Relaxed structures: UFeAs2

The amount of Co in UFeAs2 was varied, by putting it in place of one Fe atom in cells of 32 and 16 atoms. In each cell the atoms and the lattice relaxed.

UFeAs2 (P4/nmm), spin-polarized, relaxed in LDA (our DFT code):
{"group": "P4/nmm", "origin": 2, "cell": {"a": 3.905, "c": 8.526}, "sites": [["As", "2a", 0.25, 0.75, 0], ["As", "2c", 0.25, 0.25, 0.3426], ["Fe", "2b", 0.25, 0.75, 0.5], ["U", "2c", 0.25, 0.25, 0.7426]]}

Co substituting for Fe in UFeAs2 (P4/nmm), 12.5% Co, spin-polarized, relaxed in PBEsol (VASP):
{"group": "I-4m2", "cell": {"a": 7.865, "c": 17.163}, "sites": [["As", "2a", 0, 0, 0], ["As", "2b", 0, 0, 0.5], ["As", "4f", 0, 0.5, 0.5001], ["As", "8g", 0.2492, 0.2492, 0.5], ["As", "8i", 0, 0.2499, 0.8296], ["As", "8i", 0, 0.2513, 0.3293], ["Co", "2c", 0, 0.5, 0.25], ["Fe", "2d", 0, 0.5, 0.75], ["Fe", "4e", 0, 0, 0.2502], ["Fe", "8h", 0.2484, 0.2516, 0.75], ["U", "8i", 0, 0.2487, 0.1279], ["U", "8i", 0, 0.2493, 0.6293]]}

Co substituting for Fe in UFeAs2 (P4/nmm), 25% Co, spin-polarized, relaxed in PBEsol (VASP) (doubtful):
{"group": "I-42m", "cell": {"a": 5.577, "c": 17.165}, "sites": [["As", "4d", 0, 0.5, 0.25], ["As", "4e", 0, 0, 0.2497], ["As", "8i", 0.2488, 0.2488, 0.0794], ["Co", "2a", 0, 0, 0], ["Fe", "2b", 0, 0, 0.5], ["Fe", "4c", 0, 0.5, 0], ["U", "8i", 0.2483, 0.2483, 0.3788]]}

Co substituting for Fe in UFeAs2 (P4/nmm), 25% Co, spin-polarized, relaxed in LDA (our DFT code) (doubtful):
{"group": "I-42m", "cell": {"a": 5.527, "c": 17.064}, "sites": [["As", "4d", 0, 0.5, 0.25], ["As", "4e", 0, 0, 0.2497], ["As", "8i", 0.249, 0.249, 0.0789], ["Co", "2a", 0, 0, 0], ["Fe", "2b", 0, 0, 0.5], ["Fe", "4c", 0, 0.5, 0], ["U", "8i", 0.2482, 0.2482, 0.3784]]}
